Relaxed structures from a DFT study of interstitial Ta in SiC (F-43m)

They can include metastable forms and reference structures, such as a clean host or a free molecule. Learned potentials proposed many of the starting structures, and made any amorphous part.

A periodic cell (C72Si72Ta, charge +4, atomic moments summing to 0.4 μB), relaxed in r2SCAN:
145
Lattice="-8.7134 -6.535 6.535 -8.7134 -6.535 -6.535 8.7134 -6.535 6.535" pbc="T T T"
Si -8.736 -8.706 -4.318
Si -6.538 -6.506 -4.318
C -9.805 -9.808 -3.258
C -7.619 -7.625 -3.266
C -5.441 -5.434 -3.259
Si -13.036 -10.849 -2.189
Si -10.887 -8.711 -2.181
Si -6.532 -8.715 -2.18
Si -8.704 -6.534 -2.181
Si -4.36 -6.535 -2.18
C -9.789 -11.972 -1.085
C -14.115 -11.911 -1.051
C -11.969 -9.788 -1.089
C -7.62 -9.805 -1.095
C -3.259 -9.808 -1.102
C -9.804 -7.618 -1.104
C -5.445 -7.625 -1.094
C -3.278 -5.459 -1.085
Si -13.05 -13.05 0.014
Si -10.897 -10.892 -0.014
Si -6.536 -10.927 -0.047
Si -2.183 -10.884 0
Si -8.738 -8.72 -0.045
Si -4.328 -8.708 -0.042
Si -6.528 -6.506 -0.042
Si -2.169 -6.536 -0.011
Si -0.012 -4.372 0.013
Si -4.357 -4.345 -0.014
Si -2.216 -2.174 0.026
Si -0.058 -13.005 0.068
C -5.409 -9.841 1.029
C -7.654 -7.592 1.033
C -9.79 -14.153 1.097
C -14.124 -14.127 1.142
C -11.975 -11.976 1.092
C -7.612 -11.993 1.078
C -3.262 -11.987 1.085
C 1.101 -11.971 1.097
C -9.812 -9.792 1.076
C -1.076 -9.809 1.078
C -3.257 -7.634 1.08
C 1.088 -7.634 1.1
C -1.089 -5.452 1.089
C -5.452 -5.437 1.078
C -3.274 -3.275 1.096
C 1.059 -3.306 1.147
C -1.094 -1.1 1.094
Si -6.559 -8.749 1.871
Si -6.538 -13.114 2.147
Si -8.779 -10.957 2.1
Si -10.932 -8.719 2.149
Si -2.135 -8.708 2.149
Si -4.293 -6.471 2.109
Si -13.04 -15.255 2.219
Si -10.896 -13.08 2.176
Si -2.182 -13.072 2.186
Si -13.073 -10.887 2.18
Si -4.339 -10.909 2.163
Si 0.005 -10.88 2.189
Si 2.181 -8.712 2.191
Si 0.006 -6.54 2.18
Si 2.187 -4.391 2.221
Si -2.167 -4.349 2.175
C -5.415 -12.035 3.24
C -7.683 -9.839 3.187
C -3.204 -9.843 3.231
C -9.855 -7.592 3.235
C -5.398 -7.549 3.213
C -9.809 -16.322 3.263
C -5.444 -16.334 3.265
C -11.974 -14.153 3.278
C -7.62 -14.165 3.264
C -3.259 -14.171 3.261
C -9.807 -11.989 3.272
C -1.074 -11.994 3.259
C -11.98 -9.803 3.265
C 1.092 -9.799 3.269
C -1.085 -7.625 3.266
C 3.272 -7.627 3.27
C 1.088 -5.461 3.278
C -3.257 -5.44 3.27
C 3.27 -3.27 3.27
Si -8.737 -13.114 4.345
Si -10.934 -10.924 4.348
Si -9.014 -8.743 4.338
Si -2.135 -6.507 4.347
Si -8.742 -17.383 4.363
Si -10.891 -15.246 4.356
Si -6.532 -15.249 4.355
Si -4.328 -13.114 4.364
Si -6.538 -11.175 4.353
Si -2.131 -10.924 4.362
Si 2.181 -10.878 4.355
Ta -6.536 -8.694 4.353
Si -4.043 -8.746 4.378
Si 0.008 -8.714 4.355
Si 4.353 -8.714 4.355
Si 2.181 -6.55 4.355
Si -6.529 -6.199 4.351
Si 0.007 -4.36 4.355
Si 4.357 -4.36 4.355
C -7.621 -16.334 5.446
C -9.806 -14.17 5.449
C -5.444 -14.165 5.446
C -3.259 -11.988 5.438
C 1.09 -11.969 5.433
C -1.084 -9.804 5.445
C 3.271 -9.799 5.441
C 1.091 -7.628 5.44
C 5.448 -7.626 5.444
C 3.275 -5.462 5.432
C -7.653 -12.035 5.472
C -9.859 -9.843 5.477
C -5.376 -9.832 5.515
C -7.667 -7.551 5.497
C -3.207 -7.59 5.476
Si -8.707 -15.248 6.535
Si -4.356 -15.248 6.535
Si -2.169 -13.08 6.533
Si 0.008 -10.888 6.53
Si 2.18 -8.712 6.519
Si 0.004 -6.548 6.521
Si 4.356 -6.541 6.53
Si -6.536 -17.383 6.567
Si -6.527 -13.113 6.562
Si -4.286 -10.954 6.607
Si -2.133 -8.72 6.562
Si -6.512 -8.743 6.84
C -5.439 -16.323 7.637
C -3.274 -14.152 7.613
C -5.451 -11.991 7.63
C -1.09 -11.977 7.618
C -3.254 -9.793 7.634
C 1.088 -9.789 7.608
C 3.275 -7.636 7.61
Si -4.356 -13.082 8.724
Si -0.013 -13.05 8.695
Si -2.167 -10.892 8.723
Si 2.186 -10.847 8.678
Si 0.006 -8.713 8.71
Si 4.356 -8.714 8.71
C -3.274 -11.972 9.795
C 1.05 -11.912 9.761
Si -2.215 -13.042 10.898
C -1.093 -11.975 11.975

A periodic cell (C72Si72Ta, charge +2, atomic moments summing to 0.4 μB), relaxed in r2SCAN:
145
Lattice="-8.7134 -6.535 6.535 -8.7134 -6.535 -6.535 8.7134 -6.535 6.535" pbc="T T T"
Si -8.701 -8.715 -4.352
Si -6.529 -6.527 -4.356
C -7.617 -7.62 -3.273
C -5.436 -5.437 -3.276
Si -13.072 -10.887 -2.179
Si -10.883 -8.722 -2.183
Si -6.527 -8.706 -2.193
Si -4.343 -6.524 -2.199
C -14.154 -11.975 -1.081
C -9.787 -11.973 -1.089
C -11.981 -9.804 -1.098
C -7.607 -9.795 -1.088
C -3.26 -9.81 -1.1
C -9.806 -7.62 -1.112
C -5.44 -7.605 -1.126
C -3.262 -5.446 -1.09
Si -6.53 -6.431 -0.106
Si 0.006 -13.063 0.007
Si -13.071 -13.05 0.02
Si -10.898 -10.892 -0.017
Si -6.537 -10.915 -0.023
Si -2.15 -10.891 -0.026
Si -8.729 -8.708 -0.035
Si -4.317 -8.673 -0.038
Si 0 -8.731 0.005
Si -2.163 -6.529 -0.008
Si -0.028 -4.359 0.047
Si -4.343 -4.336 -0.013
Si -2.186 -2.18 0.018
C -7.71 -7.479 0.943
C -3.213 -12.032 1.048
C -9.786 -14.159 1.098
C -11.97 -11.978 1.092
C -7.623 -11.978 1.093
C 1.096 -11.979 1.089
C -9.818 -9.795 1.058
C -5.389 -9.842 1.054
C -1.088 -9.814 1.089
C 1.076 -7.678 1.142
C -3.236 -7.62 1.083
C -1.098 -5.452 1.112
C -5.44 -5.412 1.07
C -3.267 -3.263 1.099
C 1.101 -3.28 1.091
C -1.071 -1.1 1.088
Si -6.212 -8.151 1.618
Si -4.203 -10.959 2.103
Si -8.813 -10.946 2.129
Si -4.315 -6.498 2.137
Si -10.901 -13.091 2.178
Si -6.547 -13.09 2.164
Si -2.145 -13.097 2.179
Si -13.056 -10.888 2.179
Si 0.009 -10.894 2.177
Si -10.887 -8.711 2.174
Si -2.146 -8.7 2.163
Si 2.188 -8.738 2.201
Si -0.001 -6.542 2.195
Si 2.186 -4.367 2.19
Si -2.174 -4.348 2.186
Ta -6.099 -9.763 3.228
C -5.445 -16.336 3.27
C -11.982 -14.172 3.262
C -7.612 -14.161 3.276
C -3.259 -14.17 3.26
C -9.822 -12.018 3.278
C -5.417 -11.994 3.275
C -1.088 -11.982 3.259
C -11.965 -9.803 3.266
C -7.97 -9.818 3.278
C -3.243 -9.802 3.264
C 1.089 -9.802 3.265
C -9.818 -7.595 3.259
C -5.389 -7.59 3.306
C -1.089 -7.625 3.278
C 3.277 -7.632 3.269
C 1.096 -5.452 3.269
C -3.26 -5.434 3.272
C -1.074 -3.268 3.268
C 3.268 -3.272 3.265
Si -10.889 -15.259 4.348
Si 0.005 -13.064 4.341
Si 2.188 -10.867 4.331
Si -6.528 -15.259 4.363
Si -8.741 -13.118 4.357
Si -4.304 -13.109 4.384
Si -10.892 -10.897 4.36
Si -2.149 -10.903 4.366
Si -8.812 -8.667 4.406
Si 0.008 -8.714 4.356
Si 4.371 -8.716 4.351
Si -4.202 -8.642 4.419
Si -6.538 -6.515 4.379
Si -2.152 -6.51 4.353
Si 2.185 -6.546 4.351
Si 0.014 -4.356 4.355
Si 4.355 -4.358 4.352
Si -6.36 -11.345 4.807
C -7.616 -16.34 5.449
C 1.078 -11.924 5.39
C -1.089 -9.794 5.445
C 3.277 -9.795 5.435
C -7.622 -7.633 5.443
C 1.095 -7.627 5.444
C 5.456 -7.629 5.441
C 3.272 -5.455 5.438
C -9.812 -14.183 5.45
C -5.438 -14.17 5.459
C -3.244 -11.986 5.45
C -9.821 -9.815 5.48
C -5.417 -9.814 5.46
C -3.216 -7.584 5.494
C -7.709 -12.134 5.598
Si -6.528 -17.422 6.543
Si -4.34 -15.261 6.545
Si -2.157 -13.079 6.542
Si 0.003 -10.877 6.528
Si 2.184 -8.718 6.527
Si 4.356 -6.555 6.514
Si 0.005 -6.543 6.527
Si -6.535 -13.177 6.64
Si -4.305 -10.922 6.574
Si -6.547 -8.704 6.557
Si -2.147 -8.717 6.561
C -5.436 -16.339 7.629
C -3.258 -14.159 7.623
C -5.439 -11.998 7.636
C -1.094 -11.96 7.62
C -3.259 -9.797 7.633
C 1.095 -9.799 7.62
C -5.442 -7.625 7.622
C 3.272 -7.624 7.623
Si -4.34 -13.083 8.726
Si -0.015 -13.037 8.708
Si -2.171 -10.887 8.721
Si 2.186 -10.878 8.707
Si -4.36 -8.717 8.717
Si 0.011 -8.719 8.713
Si 4.354 -8.72 8.714
C -3.268 -11.973 9.803
C 1.107 -11.984 9.795
C -1.075 -9.804 9.802
Si -2.185 -13.054 10.89
Si 0.014 -10.891 10.889
C -1.073 -11.984 11.971

A periodic cell (C36Si36Ta, charge +3), relaxed in r2SCAN:
73
Lattice="0 -4.3567 8.7134 8.7134 0 4.3567 -4.3567 8.7134 0" pbc="T T T"
C 1.087 1.092 1.065
C -1.09 3.246 1.108
Si 2.167 0.037 2.158
Si -0.001 2.163 2.194
Si 2.191 4.318 2.187
Si 0.069 6.507 2.204
Si -2.191 4.235 2.287
C 1.075 -1.042 3.197
C -1.096 1.088 3.278
C 3.276 1.079 3.253
C 1.092 3.243 3.264
C -1.092 5.438 3.266
C 3.255 5.404 3.287
C 1.106 7.622 3.277
Si -0.018 -0.007 4.337
Si 4.372 0.005 4.349
Si 2.195 2.165 4.339
Si 0.055 4.364 4.333
Si -2.186 6.64 4.251
Si 8.618 0.047 4.404
Si 6.519 2.177 4.371
Si 4.328 4.306 4.369
Si 2.192 6.529 4.356
C -3.37 5.599 5.283
C 3.275 -1.09 5.426
C 1.123 1.032 5.405
C -1.057 3.266 5.442
C 1.109 5.439 5.435
C 5.442 1.082 5.453
C 3.252 3.232 5.458
C 3.239 7.619 5.469
C 5.349 5.282 5.609
Si -1.978 4.844 6.03
Si -0.034 -2.143 6.531
Si 2.203 -0.026 6.538
Si 0.164 2.104 6.486
Si 4.349 2.148 6.545
Si 2.193 4.36 6.515
Si 0.056 6.563 6.496
Si 6.519 0.001 6.551
Si 4.317 6.539 6.553
C 1.101 -1.109 7.608
C 5.439 -1.085 7.63
C 3.267 1.064 7.628
Ta -1.713 3.253 7.634
C 1.115 3.255 7.619
C -1.056 5.449 7.59
C 3.235 5.445 7.624
C -1.053 1.058 7.659
C 5.426 3.204 7.695
Si 2.17 -2.171 8.714
Si 6.541 -2.155 8.709
Si 4.351 -0.017 8.719
Si 2.197 2.15 8.715
Si 6.513 2.126 8.738
Si 4.312 4.346 8.689
Si 0.057 -0.053 8.755
Si 0.174 4.413 8.762
Si -1.964 1.675 9.226
C 5.482 -3.227 9.845
C 3.27 -1.113 9.801
C 7.607 -1.065 9.801
C 1.124 1.066 9.812
C 5.433 1.071 9.836
C -1.046 3.251 9.814
C 3.241 3.269 9.79
Si 4.352 -2.167 10.909
Si 6.504 -0.023 10.904
Si 4.258 2.119 10.857
Si 2.196 4.354 10.915
C 7.608 -3.237 11.977
C 5.443 -1.095 12.005
C 5.122 3.26 11.987

A periodic cell (C36Si36Ta, charge +5), relaxed in HSE06:
73
Lattice="0 -4.3567 8.7134 8.7134 0 4.3567 -4.3567 8.7134 0" pbc="T T T"
C 1.108 1.091 1.081
C -1.096 3.26 1.09
Si 2.176 0.029 2.208
Si 0.023 2.179 2.155
Si 2.158 4.336 2.174
Si -2.165 4.358 2.176
Si 0.032 6.543 2.207
C -1.056 1.052 3.212
C 1.09 -1.079 3.257
C 3.271 1.085 3.269
C 1.086 3.254 3.264
C 3.216 5.415 3.302
C -1.093 5.451 3.26
C 1.1 7.629 3.278
Si 0.014 -0.011 4.343
Si 2.213 2.184 4.326
Si 0.065 4.42 4.292
Si -2.164 6.572 4.327
Si 4.358 -0.001 4.355
Si 8.652 0.062 4.418
Si 6.529 2.146 4.386
Si 4.347 4.346 4.365
Si 2.155 6.548 4.38
C 3.281 -1.099 5.438
C 1.145 1.056 5.407
C -1.048 3.306 5.397
C 3.26 3.269 5.433
C -3.285 5.491 5.404
C 3.274 7.611 5.445
C 5.442 1.075 5.452
C 1.09 5.442 5.459
C 5.414 5.427 5.487
Si 0.001 -2.18 6.544
Si 4.385 -2.153 6.52
Si 2.211 -0.03 6.525
Si 6.524 -0.026 6.507
Ta -2.177 2.171 6.532
Si 0.31 2.183 6.517
Si 4.331 2.165 6.494
Si 2.214 4.379 6.521
Si -2.167 4.662 6.527
Si 4.338 6.548 6.567
C 1.097 -1.092 7.612
C 5.462 -1.092 7.619
C 3.264 1.092 7.616
C 1.135 3.302 7.642
C 5.41 3.286 7.573
C 3.273 5.442 7.623
C -1.048 1.043 7.664
C -3.302 3.316 7.661
C -1.054 5.501 7.651
Si 6.531 2.167 8.402
Si 4.294 -0.068 8.645
Si 2.179 -2.156 8.733
Si 6.524 -2.213 8.688
Si 2.18 2.167 8.71
Si 0.011 4.37 8.722
Si 4.349 4.366 8.7
Si 0.063 -0.062 8.772
Si -2.178 2.194 9.018
C 5.436 -3.26 9.798
C 3.263 -1.086 9.815
C 7.646 -1.136 9.767
C 5.4 1.042 9.761
C 1.092 1.097 9.805
C 3.221 3.305 9.78
C -1.054 3.304 9.854
Si 4.328 -2.211 10.884
Si 6.525 -0.312 10.891
Si 4.05 2.185 10.901
Si 2.141 4.385 10.901
C 7.62 -3.264 11.974
C 5.411 -1.146 12.013

A periodic cell (C36Si36Ta, charge +4, net moment 1 μB), relaxed in HSE06:
73
Lattice="0 -4.3567 8.7134 8.7134 0 4.3567 -4.3567 8.7134 0" pbc="T T T"
C 1.105 1.089 1.08
C -1.092 3.259 1.088
Si 2.175 0.029 2.203
Si 0.021 2.176 2.155
Si 2.158 4.335 2.178
Si -2.163 4.353 2.18
Si 0.031 6.541 2.206
C -1.055 1.045 3.206
C 1.089 -1.077 3.254
C 3.271 1.085 3.269
C 1.085 3.25 3.261
C -1.089 5.448 3.26
C 3.212 5.41 3.305
C 1.1 7.63 3.278
Si 0.009 -0.009 4.345
Si 2.207 2.182 4.327
Si 0.062 4.409 4.302
Si -2.166 6.57 4.322
Si 4.359 -0.001 4.355
Si 8.657 0.054 4.409
Si 6.532 2.148 4.383
Si 4.35 4.349 4.363
Si 2.157 6.545 4.38
C 3.282 -1.101 5.438
C 1.145 1.05 5.405
C -1.04 3.326 5.401
C 3.26 3.267 5.432
C -3.294 5.503 5.393
C 3.272 7.608 5.444
C 5.443 1.075 5.452
C 1.091 5.443 5.459
C 5.415 5.417 5.492
Si -0.003 -2.181 6.543
Si 4.387 -2.156 6.523
Si 2.208 -0.032 6.524
Si 6.526 -0.028 6.507
Si 0.297 2.147 6.545
Ta -2.183 2.194 6.527
Si 4.332 2.166 6.497
Si 2.21 4.376 6.521
Si -2.166 4.683 6.523
Si 4.341 6.545 6.563
C 1.096 -1.096 7.614
C 5.461 -1.089 7.621
C 3.259 1.092 7.611
C 1.134 3.302 7.641
C 5.411 3.283 7.576
C 3.27 5.442 7.621
C -1.02 1.065 7.674
C -3.31 3.337 7.654
C -1.046 5.509 7.659
Si 6.512 2.135 8.412
Si 4.294 -0.055 8.649
Si 2.179 -2.161 8.733
Si 6.524 -2.211 8.691
Si 2.18 2.168 8.711
Si 0.011 4.372 8.72
Si 4.35 4.368 8.7
Si 0.064 -0.05 8.767
Si -2.153 2.155 9.009
C 5.383 1.057 9.75
C 5.437 -3.26 9.8
C 3.262 -1.085 9.815
C 7.637 -1.129 9.771
C 1.097 1.097 9.811
C 3.223 3.305 9.782
C -1.056 3.303 9.853
Si 4.331 -2.208 10.884
Si 6.524 -0.275 10.894
Si 4.06 2.161 10.89
Si 2.145 4.384 10.902
C 7.619 -3.263 11.975
C 5.416 -1.142 12.011

A periodic cell (C36Si36Ta, charge +3), relaxed in HSE06:
73
Lattice="0 -4.3567 8.7134 8.7134 0 4.3567 -4.3567 8.7134 0" pbc="T T T"
C 1.091 1.075 1.074
C -1.092 3.269 1.075
Si 2.196 -0.007 2.147
Si 0.057 2.197 2.142
Si -2.188 4.475 2.054
Si 0.016 6.552 2.161
C 1.124 -1.137 3.215
C 1.107 3.272 3.248
C -1.08 5.45 3.233
C -1.058 1.103 3.256
C 3.25 1.063 3.266
C 3.24 5.45 3.281
C 1.088 7.631 3.261
Si -1.976 2.678 3.841
Si 0.164 -0.063 4.294
Si 2.193 2.191 4.325
Si 0.057 4.398 4.31
Si -2.152 6.516 4.345
Si 4.348 -0.019 4.355
Si 4.314 4.368 4.367
Si 2.164 6.549 4.36
Si 4.357 8.71 4.356
Si 6.522 2.066 4.457
C 3.264 -1.103 5.436
Ta -1.71 1.092 5.438
C 1.111 1.087 5.429
C -1.054 3.276 5.4
C 3.23 3.277 5.438
C -3.257 5.438 5.421
C 1.085 5.462 5.441
C 5.43 5.502 5.361
C 3.261 7.637 5.445
C 5.423 1.038 5.504
Si 2.196 -0.016 6.525
Si 6.513 -0.036 6.547
Si 4.313 2.179 6.5
Si -2.185 4.373 6.522
Si 2.184 4.392 6.525
Si -0.006 6.53 6.528
Si 4.34 6.539 6.5
Si 0.054 -2.216 6.561
Si 0.172 2.243 6.573
C 5.346 3.434 7.448
C 1.119 -1.099 7.62
C 5.433 -1.094 7.644
C -1.051 1.079 7.617
C 3.242 1.101 7.601
C -3.266 3.28 7.588
C -1.087 5.434 7.61
C 3.254 5.484 7.613
C 1.124 3.316 7.655
Si 2.187 -2.205 8.708
Si 6.506 -2.186 8.712
Si 0.067 -0.017 8.727
Si 4.259 -0.05 8.668
Si -2.188 2.224 8.681
Si 2.196 2.186 8.725
Si -0.003 4.38 8.719
Si 4.324 4.402 8.699
C 5.44 -3.255 9.813
C 3.25 -1.12 9.808
C 7.656 -1.099 9.826
C 1.104 1.097 9.799
C 5.131 1.085 9.805
C -1.078 3.266 9.775
C 3.252 3.307 9.787
Si 4.323 -2.216 10.893
Si 2.191 0.007 10.882
Si 4.262 2.236 10.929
Si 2.164 4.37 10.892
Si 6.733 -0.484 11.382
C 7.623 -3.272 11.988
C 5.348 -1.246 12.136

A periodic cell (C36Si36Ta, charge +2, net moment 1 μB), relaxed in HSE06:
73
Lattice="0 -4.3567 8.7134 8.7134 0 4.3567 -4.3567 8.7134 0" pbc="T T T"
C 1.103 1.085 1.077
C -1.083 3.234 1.109
Si 2.187 0.011 2.167
Si 0.017 2.161 2.174
Si -2.159 4.327 2.202
Si 2.169 4.333 2.188
Si 0.052 6.53 2.208
C 1.094 -1.066 3.23
C -1.072 1.06 3.235
C 3.273 1.081 3.256
C 1.088 3.245 3.269
C -1.08 5.443 3.266
C 3.216 5.426 3.302
C 1.109 7.634 3.286
Si 0.005 -0.006 4.338
Si 2.207 2.173 4.334
Si 0.051 4.388 4.329
Si -2.17 6.584 4.302
Si 4.361 0.004 4.354
Si 8.636 0.083 4.381
Si 6.521 2.174 4.379
Si 4.364 4.365 4.357
Si 2.167 6.549 4.381
C 3.28 -1.097 5.432
C 1.137 1.047 5.405
C 3.268 3.267 5.431
C -3.316 5.552 5.355
C 3.275 7.621 5.439
C 5.44 1.084 5.452
C -1.038 3.337 5.452
C 1.092 5.447 5.457
C 5.436 5.388 5.507
Si -0.017 -2.155 6.536
Si 4.381 -2.158 6.523
Si 2.201 -0.036 6.532
Si 6.527 -0.013 6.516
Si 4.338 2.169 6.517
Si 2.201 4.366 6.518
Si -2.188 4.703 6.463
Si 4.363 6.544 6.532
Si 0.235 2.113 6.555
Ta -2.234 2.277 6.666
C -3.461 3.486 7.497
C 1.122 -1.127 7.623
C 5.454 -1.084 7.616
C 3.261 1.08 7.617
C 1.122 3.28 7.622
C 5.419 3.265 7.618
C -1.056 5.496 7.644
C 3.267 5.452 7.6
C -0.943 0.955 7.674
Si 6.489 2.116 8.529
Si 2.19 -2.179 8.732
Si 6.528 -2.195 8.687
Si 4.315 -0.047 8.687
Si 2.162 2.16 8.696
Si 0.008 4.357 8.704
Si 4.339 4.377 8.694
Si 0.071 -0.078 8.769
Si -1.938 1.946 9.025
C 3.179 3.317 9.744
C 5.431 -3.253 9.783
C 3.257 -1.094 9.817
C 7.627 -1.105 9.765
C 5.387 1.032 9.787
C 1.118 1.076 9.819
C -1.017 3.285 9.855
Si 4.045 2.177 10.839
Si 4.341 -2.195 10.884
Si 6.535 -0.195 10.899
Si 2.138 4.397 10.89
C 7.584 -3.224 11.966
C 5.42 -1.12 12.002

A periodic cell (C36Si36Ta, charge +1, net moment 2 μB), relaxed in HSE06:
73
Lattice="0 -4.3567 8.7134 8.7134 0 4.3567 -4.3567 8.7134 0" pbc="T T T"
C 1.104 1.086 1.075
C -1.081 3.231 1.117
Si 2.188 0.008 2.168
Si 0.016 2.159 2.181
Si -2.159 4.321 2.217
Si 2.174 4.328 2.185
Si 0.059 6.531 2.216
C 1.095 -1.068 3.234
C -1.071 1.061 3.246
C 3.272 1.081 3.259
C 1.096 3.244 3.264
C -1.074 5.448 3.268
C 3.217 5.423 3.295
C 1.117 7.638 3.29
Si 0.004 -0.006 4.343
Si 2.203 2.173 4.338
Si 0.043 4.372 4.331
Si -2.166 6.583 4.306
Si 4.363 0.006 4.356
Si 8.625 0.097 4.379
Si 6.514 2.184 4.382
Si 4.364 4.367 4.356
Si 2.177 6.55 4.378
C 3.281 -1.092 5.432
C 1.128 1.054 5.414
C -1.045 3.306 5.389
C 3.27 3.266 5.433
C 1.099 5.448 5.445
C -3.308 5.546 5.362
C 3.28 7.627 5.442
C 5.44 1.085 5.458
C 5.437 5.378 5.519
Si -2.15 4.669 6.435
Si -0.014 -2.155 6.537
Si 4.385 -2.159 6.516
Si 2.194 -0.03 6.534
Si 6.532 -0.008 6.528
Si 0.185 2.152 6.53
Si 4.34 2.171 6.527
Si 2.2 4.367 6.516
Si 4.365 6.545 6.534
Ta -2.281 2.278 6.73
C -3.498 3.511 7.492
C 1.121 -1.129 7.625
C 5.456 -1.09 7.611
C 3.256 1.08 7.616
C 1.115 3.284 7.612
C 5.418 3.261 7.629
C -1.05 5.495 7.63
C 3.269 5.453 7.602
C -0.942 0.934 7.672
Si 6.527 2.156 8.571
Si 2.195 -2.182 8.722
Si 6.527 -2.193 8.687
Si 4.333 -0.037 8.681
Si 2.153 2.164 8.686
Si -0.001 4.349 8.694
Si 4.34 4.374 8.698
Si 0.068 -0.075 8.768
Si -1.917 1.928 9.05
C 3.168 3.318 9.74
C 5.427 -3.255 9.779
C 3.261 -1.095 9.807
C 7.628 -1.109 9.764
C 5.391 1.033 9.756
C 1.122 1.076 9.822
C -1.007 3.284 9.869
Si 4.052 2.152 10.802
Si 4.338 -2.194 10.881
Si 6.541 -0.19 10.908
Si 2.138 4.399 10.887
C 7.572 -3.211 11.968
C 5.41 -1.123 12.002

A periodic cell (C36Si36Ta, net moment 1 μB), relaxed in HSE06:
73
Lattice="0 -4.3567 8.7134 8.7134 0 4.3567 -4.3567 8.7134 0" pbc="T T T"
C 1.097 1.079 1.073
C -1.08 3.229 1.122
Si 2.186 0.007 2.169
Si 0.016 2.154 2.188
Si -2.158 4.32 2.227
Si 2.179 4.322 2.179
Si 0.059 6.531 2.214
C 1.095 -1.068 3.239
C -1.071 1.064 3.253
C 3.271 1.08 3.259
C 1.107 3.241 3.253
C 3.205 5.414 3.289
C -1.072 5.455 3.266
C 1.119 7.639 3.29
Si 0 -0.002 4.348
Si 2.203 2.175 4.339
Si 0.042 4.367 4.321
Si -2.165 6.58 4.312
Si 4.365 0.008 4.358
Si 8.616 0.098 4.373
Si 6.507 2.194 4.379
Si 4.363 4.376 4.352
Si 2.182 6.548 4.372
C 3.282 -1.089 5.435
C 1.127 1.057 5.415
C -1.028 3.314 5.359
C 3.273 3.266 5.438
C 1.104 5.446 5.433
C -3.307 5.549 5.369
C 3.277 7.629 5.443
C 5.441 1.091 5.46
C 5.436 5.375 5.527
Si -2.117 4.657 6.407
Si -0.018 -2.153 6.537
Si 2.188 -0.027 6.535
Si 6.53 -0.003 6.537
Si 0.173 2.166 6.524
Si 4.343 2.172 6.539
Si 2.199 4.37 6.517
Si 0.032 6.545 6.509
Si 4.363 6.544 6.537
Ta -2.283 2.298 6.783
C -3.545 3.521 7.476
C 1.123 -1.134 7.628
C 5.453 -1.095 7.605
C 3.249 1.078 7.615
C 1.118 3.286 7.614
C 5.422 3.263 7.641
C -1.044 5.493 7.624
C 3.268 5.453 7.607
C -0.93 0.925 7.669
Si 6.519 2.149 8.603
Si 2.196 -2.196 8.716
Si 6.526 -2.19 8.688
Si 4.34 -0.033 8.674
Si 2.15 2.16 8.687
Si 0.003 4.355 8.691
Si 4.342 4.371 8.71
Si 0.068 -0.079 8.768
Si -1.908 1.92 9.062
C 5.396 1.028 9.712
C 3.172 3.301 9.747
C 5.432 -3.256 9.781
C 3.26 -1.105 9.796
C 7.621 -1.103 9.774
C 1.119 1.071 9.823
C -1.001 3.288 9.872
Si 4.082 2.124 10.804
Si 4.339 -2.194 10.877
Si 6.511 -0.154 10.896
Si 2.146 4.395 10.886
C 7.563 -3.201 11.972
C 5.403 -1.117 11.997

A periodic cell (C36Si36Ta, charge -1), relaxed in HSE06:
73
Lattice="0 -4.3567 8.7134 8.7134 0 4.3567 -4.3567 8.7134 0" pbc="T T T"
C 1.108 1.072 1.068
C -1.071 3.22 1.119
Si 2.195 -0.004 2.166
Si 0.022 2.147 2.184
Si -2.148 4.315 2.22
Si 2.184 4.311 2.177
Si 0.069 6.522 2.213
C 1.102 -1.077 3.235
C -1.063 1.051 3.244
C 1.111 3.23 3.249
C 3.277 1.072 3.255
C -1.061 5.449 3.261
C 3.216 5.403 3.28
C 1.128 7.633 3.284
Si 0.003 -0.01 4.344
Si 4.372 0 4.349
Si 2.204 2.167 4.337
Si 0.047 4.353 4.32
Si 4.378 4.37 4.338
Si -2.157 6.57 4.305
Si 8.632 0.086 4.36
Si 6.52 2.186 4.37
Si 2.194 6.54 4.361
C -1.028 3.299 5.338
C 3.288 -1.096 5.425
C 1.124 1.054 5.416
C 3.281 3.261 5.426
C 1.115 5.442 5.426
C -3.294 5.536 5.367
C 3.291 7.619 5.435
C 5.45 1.08 5.455
C 5.455 5.375 5.512
Si -2.11 4.634 6.417
Si -0.01 -2.158 6.533
Si 2.19 -0.033 6.53
Si 6.542 -0.015 6.532
Si 0.155 2.163 6.54
Si 4.347 2.165 6.532
Si 2.208 4.359 6.512
Si 0.038 6.543 6.501
Si 4.377 6.534 6.532
Ta -2.286 2.28 6.732
C -3.506 3.511 7.477
C 1.131 -1.144 7.62
C 5.463 -1.107 7.595
C 3.254 1.067 7.605
C 1.129 3.282 7.608
C 5.421 3.26 7.623
C 3.279 5.445 7.6
C -1.032 5.494 7.615
C -0.926 0.9 7.661
Si 6.525 2.148 8.581
Si 2.205 -2.2 8.707
Si 6.533 -2.197 8.682
Si 4.351 -0.043 8.666
Si 2.156 2.152 8.677
Si -0.001 4.335 8.674
Si 4.351 4.36 8.703
Si 0.071 -0.085 8.751
Si -1.904 1.933 9.017
C 5.394 1.011 9.692
C 3.177 3.295 9.74
C 5.433 -3.268 9.771
C 3.266 -1.115 9.791
C 7.627 -1.114 9.764
C 1.127 1.061 9.82
C -0.994 3.274 9.871
Si 4.09 2.1 10.776
Si 4.345 -2.202 10.872
Si 6.538 -0.166 10.918
Si 2.153 4.385 10.879
C 7.574 -3.214 11.964
C 5.407 -1.135 11.993
